Relaxed structures: InAl5N6

In InAl5N6, one In atom in 4 was replaced by Mg, Zn or Ge. All runs used one cell of 48 atoms, in which the atoms and the lattice relaxed.

Mg substituting for In in InAl5N6 (P3m1), 1 in 4, relaxed in PBEsol (VASP):
{"group": "P3m1", "cell": {"a": 6.282, "c": 15.629}, "sites": [["Al", "1a", 0, 0, 0.6668], ["Al", "1b", "1/3", "2/3", 0.5056], ["Al", "1b", "1/3", "2/3", 0.9867], ["Al", "1c", "2/3", "1/3", 0.3456], ["Al", "1c", "2/3", "1/3", 0.8283], ["Al", "3d", 0, 0.5, 0.6668], ["Al", "3d", 0.1642, 0.3284, 0.3447], ["Al", "3d", 0.1665, 0.3331, 0.8276], ["Al", "3d", 0.3322, 0.1661, 0.9892], ["Al", "3d", 0.3329, 0.1664, 0.506], ["In", "3d", 0.5013, 0.0025, 0.1699], ["Mg", "1a", 0, 0, 0.1717], ["N", "1a", 0, 0, 0.3045], ["N", "1a", 0, 0, 0.7879], ["N", "1b", "1/3", "2/3", 0.1067], ["N", "1b", "1/3", "2/3", 0.6271], ["N", "1c", "2/3", "1/3", 0.4665], ["N", "1c", "2/3", "1/3", 0.9498], ["N", "3d", 0.0003, 0.5001, 0.3074], ["N", "3d", 0.1666, 0.3332, 0.9488], ["N", "3d", "1/6", 0.3333, 0.4662], ["N", "3d", 0.3201, 0.1601, 0.1088], ["N", "3d", 0.3333, 0.1667, 0.6272], ["N", "3d", 0.5001, 0.0002, 0.7881]]}

Zn substituting for In in InAl5N6 (P3m1), 1 in 4, relaxed in PBEsol (VASP):
{"group": "P3m1", "cell": {"a": 6.279, "c": 15.596}, "sites": [["Al", "1a", 0, 0, 0.6667], ["Al", "1b", "1/3", "2/3", 0.5049], ["Al", "1b", "1/3", "2/3", 0.9874], ["Al", "1c", "2/3", "1/3", 0.3455], ["Al", "1c", "2/3", "1/3", 0.8289], ["Al", "3d", 0.1643, 0.3285, 0.3436], ["Al", "3d", 0.1665, 0.333, 0.8277], ["Al", "3d", 0.3308, 0.1654, 0.9898], ["Al", "3d", 0.3328, 0.1664, 0.5057], ["Al", "3d", 0.5, 0.0001, 0.6668], ["In", "3d", 0.5008, 0.0016, 0.1702], ["N", "1a", 0, 0, 0.3022], ["N", "1a", 0, 0, 0.788], ["N", "1b", "1/3", "2/3", 0.107], ["N", "1b", "1/3", "2/3", 0.6268], ["N", "1c", "2/3", "1/3", 0.4665], ["N", "1c", "2/3", "1/3", 0.9513], ["N", "3d", 0.1663, 0.3326, 0.4655], ["N", "3d", 0.1665, 0.3331, 0.9491], ["N", "3d", 0.3167, 0.1583, 0.11], ["N", "3d", 0.3333, 0.1666, 0.6271], ["N", "3d", 0.5, 0, 0.3074], ["N", "3d", 0.5002, 0.0004, 0.7884], ["Zn", "1a", 0, 0, 0.1707]]}

Ge substituting for In in InAl5N6 (P3m1), 1 in 4, spin-polarized, relaxed in PBEsol (VASP):
{"group": "P3m1", "cell": {"a": 6.298, "c": 15.533}, "sites": [["Al", "1a", 0, 0, 0.6667], ["Al", "1b", "1/3", "2/3", 0.5034], ["Al", "1b", "1/3", "2/3", 0.9893], ["Al", "1c", "2/3", "1/3", 0.3454], ["Al", "1c", "2/3", "1/3", 0.8298], ["Al", "3d", 0.1666, 0.3332, 0.3429], ["Al", "3d", 0.1666, 0.3332, 0.8277], ["Al", "3d", 0.3278, 0.1639, 0.9895], ["Al", "3d", 0.3334, 0.1667, 0.5057], ["Al", "3d", 0.5002, 0.0003, 0.6667], ["Ge", "1a", 0, 0, 0.1616], ["In", "3d", 0.5017, 0.0034, 0.1711], ["N", "1a", 0, 0, 0.2904], ["N", "1a", 0, 0, 0.7887], ["N", "1b", "1/3", "2/3", 0.1086], ["N", "1b", "1/3", "2/3", 0.6263], ["N", "1c", "2/3", "1/3", 0.4672], ["N", "1c", "2/3", "1/3", 0.9549], ["N", "3d", 0.0009, 0.5004, 0.3094], ["N", "3d", 0.1646, 0.3291, 0.4649], ["N", "3d", 0.1668, 0.3336, 0.9496], ["N", "3d", 0.305, 0.1525, 0.1116], ["N", "3d", 0.3331, 0.1666, 0.6276], ["N", "3d", 0.5004, 0.0009, 0.7891]]}
